Relaxed structures: Hf2Zr5NbN8

In Hf2Zr5NbN8, one Hf atom in 4 was replaced by Pb or Bi. All runs used one cell of 32 atoms, in which the atoms and the lattice relaxed.

Hf2Zr5NbN8 (P2/m), relaxed in HSE06:
{"group": "P2/m", "cell": {"a": 6.416, "b": 4.53, "c": 7.164, "beta": 116.57}, "sites": [["Hf", "2n", 0.2444, 0.5, 0.4891], ["N", "1a", 0, 0, 0], ["N", "1d", 0.5, 0, 0], ["N", "2m", 0.2516, 0, 0.5028], ["N", "2n", 0.1264, 0.5, 0.7419], ["N", "2n", 0.3845, 0.5, 0.2584], ["Nb", "1b", 0, 0.5, 0], ["Zr", "1e", 0.5, 0.5, 0], ["Zr", "2m", 0.1239, 0, 0.7552], ["Zr", "2m", 0.3688, 0, 0.2445]]}

Pb substituting for Hf in Hf2Zr5NbN8 (P2/m), 1 in 4, relaxed in r2SCAN:
32
Lattice="-3.2632 -6.4866 0 -6.5327 0.0032 -4.5844 6.5327 -0.0032 -4.5844" pbc="T T T"
N -0.003 -0.024 -9.156
Nb -3.342 -6.405 -6.877
N -4.93 -4.755 -6.877
N -1.635 -4.822 -6.877
Hf -3.27 -3.313 -6.877
Hf -0.028 -3.184 -6.877
N -1.623 -1.72 -6.877
N 1.428 -1.561 -6.877
Zr 3.193 -0.054 -6.877
Zr -3.173 -0.036 -6.877
N -3.261 -3.224 -4.746
N -6.529 -6.473 -4.589
N 0.004 -6.476 -4.58
Zr -8.186 -4.925 -4.589
Zr -4.875 -4.931 -4.568
Zr -1.653 -4.928 -4.579
Zr 1.658 -4.935 -4.601
N -6.529 -3.257 -4.578
N 0.003 -3.26 -4.59
Zr -4.926 -1.565 -4.62
Zr -1.604 -1.567 -4.565
Zr 4.928 -1.57 -4.604
N -0.003 -0.024 -4.597
Zr 1.607 -1.568 -4.549
N 3.272 -3.227 -4.423
Nb -3.185 -6.45 -2.292
N -5.111 -4.929 -2.292
N -1.406 -4.897 -2.292
Pb -3.273 -3.286 -2.292
Hf 0.034 -3.226 -2.292
N 1.669 -1.662 -2.292
N -1.462 -1.528 -2.292

Pb substituting for Hf in Hf2Zr5NbN8 (P2/m), 1 in 4, relaxed in PBEsol:
32
Lattice="-3.2337 -6.4423 0 -6.4755 0.0041 -4.5529 6.4755 -0.0041 -4.5529" pbc="T T T"
Nb -3.289 -6.368 -6.829
N -4.874 -4.764 -6.829
N -1.629 -4.795 -6.829
Hf -3.25 -3.254 -6.829
Hf -0.033 -3.182 -6.829
N -1.604 -1.676 -6.829
N 1.408 -1.538 -6.829
Zr -3.18 -0.044 -6.829
Zr 3.163 -0.039 -6.829
N -3.231 -3.228 -4.7
N -3.245 -6.438 -4.555
N 3.23 -6.442 -4.551
Zr -1.626 -4.884 -4.563
Zr 1.623 -4.881 -4.561
N 0.002 -3.24 -4.559
Zr -4.887 -1.56 -4.582
Zr 4.893 -1.57 -4.564
N -3.232 0.001 -4.556
N 3.243 -0.003 -4.55
Zr -8.102 -4.88 -4.543
Zr -4.853 -4.877 -4.545
N -6.474 -3.236 -4.547
Zr -1.582 -1.566 -4.542
Zr 1.589 -1.564 -4.523
N 3.244 -3.232 -4.406
N -4.993 -4.916 -2.276
N -1.455 -4.867 -2.276
Pb -3.243 -3.215 -2.276
Hf 0.034 -3.213 -2.276
N 1.655 -1.658 -2.276
N -1.45 -1.492 -2.276
Nb 0.117 -0.018 -2.276

Pb substituting for Hf in Hf2Zr5NbN8 (P2/m), 1 in 4, relaxed in HSE06:
32
Lattice="-3.2477 -6.4602 0 -6.5036 0.0041 -4.5634 6.5036 -0.0041 -4.5634" pbc="T T T"
N 0 -0.026 -9.111
Nb -3.322 -6.371 -6.845
N -1.621 -4.802 -6.845
N -4.912 -4.746 -6.845
Hf -3.252 -3.312 -6.845
Hf -0.025 -3.165 -6.845
N -1.616 -1.706 -6.845
N 1.435 -1.556 -6.845
Zr 3.166 -0.056 -6.845
Zr -3.151 -0.039 -6.845
N -3.25 -3.207 -4.719
N -6.497 -6.442 -4.571
N 0.006 -6.446 -4.556
Zr -8.15 -4.909 -4.57
Zr -1.647 -4.914 -4.557
Zr 1.656 -4.919 -4.591
N -6.5 -3.246 -4.558
N 0.003 -3.25 -4.568
Zr -4.904 -1.556 -4.604
Zr 4.908 -1.559 -4.588
N 0 -0.026 -4.579
Zr -4.848 -4.915 -4.536
Zr -1.595 -1.555 -4.539
Zr 1.599 -1.56 -4.522
N 3.253 -3.211 -4.407
Nb -3.189 -6.412 -2.282
N -5.083 -4.911 -2.282
N -1.407 -4.894 -2.282
Pb -3.253 -3.268 -2.282
Hf 0.035 -3.214 -2.282
N 1.662 -1.648 -2.282
N -1.464 -1.522 -2.282

Bi substituting for Hf in Hf2Zr5NbN8 (P2/m), 1 in 4, relaxed in r2SCAN:
32
Lattice="-3.2543 -6.4858 0 -6.5203 0.0059 -4.58 6.5203 -0.0059 -4.58" pbc="T T T"
Zr -0.087 -6.486 -6.87
Nb -3.229 -6.392 -6.87
N -4.914 -4.799 -6.87
N -1.606 -4.765 -6.87
Hf -3.267 -3.311 -6.87
Hf -0.038 -3.183 -6.87
N -1.62 -1.671 -6.87
N 1.507 -1.624 -6.87
Zr -3.241 -0.034 -6.87
N -3.251 -3.225 -4.688
N -3.29 -6.467 -4.579
N 3.231 -6.472 -4.581
Zr -4.897 -4.908 -4.616
Zr -1.64 -4.938 -4.618
N -6.522 -3.252 -4.573
N -0.002 -3.258 -4.587
Zr -1.583 -1.567 -4.566
Zr 4.937 -1.573 -4.594
Zr -4.93 -1.549 -4.638
N -3.248 -0.002 -4.58
N 3.273 -0.008 -4.58
Zr -8.16 -4.932 -4.542
Zr 1.623 -4.914 -4.544
N 3.269 -3.231 -4.473
Zr 1.591 -1.555 -4.522
N -5.025 -4.908 -2.29
N -1.467 -4.863 -2.29
Bi -3.267 -3.321 -2.29
Hf 0.041 -3.173 -2.29
N 1.724 -1.721 -2.29
N -1.579 -1.572 -2.29
Nb 0.119 -0.108 -2.29

Bi substituting for Hf in Hf2Zr5NbN8 (P2/m), 1 in 4, relaxed in PBEsol:
32
Lattice="-3.2298 -6.4392 0 -6.4657 0.003 -4.5488 6.4657 -0.003 -4.5488" pbc="T T T"
Nb -3.236 -6.371 -6.823
N -4.864 -4.779 -6.823
N -1.621 -4.768 -6.823
Hf -3.246 -3.268 -6.823
Hf -0.04 -3.178 -6.823
N -1.606 -1.653 -6.823
N 1.485 -1.589 -6.823
Zr -3.2 -0.03 -6.823
Zr 3.159 -0.001 -6.823
N -3.226 -3.203 -4.651
N -3.245 -6.421 -4.551
Zr -4.857 -4.868 -4.573
Zr -1.617 -4.885 -4.577
N -0.002 -3.236 -4.553
Zr -4.886 -1.557 -4.591
N -3.227 -0.007 -4.551
N 3.221 -6.424 -4.547
Zr -8.083 -4.882 -4.52
Zr 1.609 -4.871 -4.525
N -6.468 -3.233 -4.545
Zr -1.573 -1.562 -4.548
Zr 1.579 -1.56 -4.506
Zr 4.893 -1.565 -4.55
N 3.239 -0.01 -4.547
N 3.24 -3.206 -4.447
N -4.954 -4.889 -2.274
N -1.484 -4.846 -2.274
Bi -3.236 -3.264 -2.274
Hf 0.041 -3.175 -2.274
N 1.678 -1.669 -2.274
N -1.544 -1.549 -2.274
Nb 0.089 -0.073 -2.274

Bi substituting for Hf in Hf2Zr5NbN8 (P2/m), 1 in 4, relaxed in HSE06:
32
Lattice="-3.2412 -6.4549 0 -6.4913 0.0044 -4.5603 6.4913 -0.0044 -4.5603" pbc="T T T"
Nb -3.222 -6.359 -6.84
N -4.894 -4.781 -6.84
N -1.596 -4.75 -6.84
Hf -3.251 -3.3 -6.84
Hf -0.035 -3.161 -6.84
N -1.618 -1.66 -6.84
N 1.51 -1.608 -6.84
Zr -3.222 -0.036 -6.84
Zr 3.158 -0.005 -6.84
N -3.238 -3.209 -4.662
N -3.272 -6.439 -4.564
N 3.22 -6.444 -4.557
Zr -4.873 -4.89 -4.593
Zr -1.637 -4.915 -4.601
N -6.493 -3.238 -4.553
N -0.002 -3.243 -4.567
Zr 4.915 -1.56 -4.578
Zr -4.907 -1.541 -4.624
N -3.235 0.001 -4.561
N 3.256 -0.003 -4.56
Zr -8.128 -4.911 -4.52
Zr 1.618 -4.894 -4.528
N 3.253 -3.214 -4.459
Zr -1.576 -1.555 -4.542
Zr 1.585 -1.546 -4.496
N -5.004 -4.885 -2.28
N -1.464 -4.848 -2.28
Bi -3.252 -3.306 -2.28
Hf 0.039 -3.16 -2.28
N 1.713 -1.703 -2.28
N -1.58 -1.568 -2.28
Nb 0.106 -0.096 -2.28
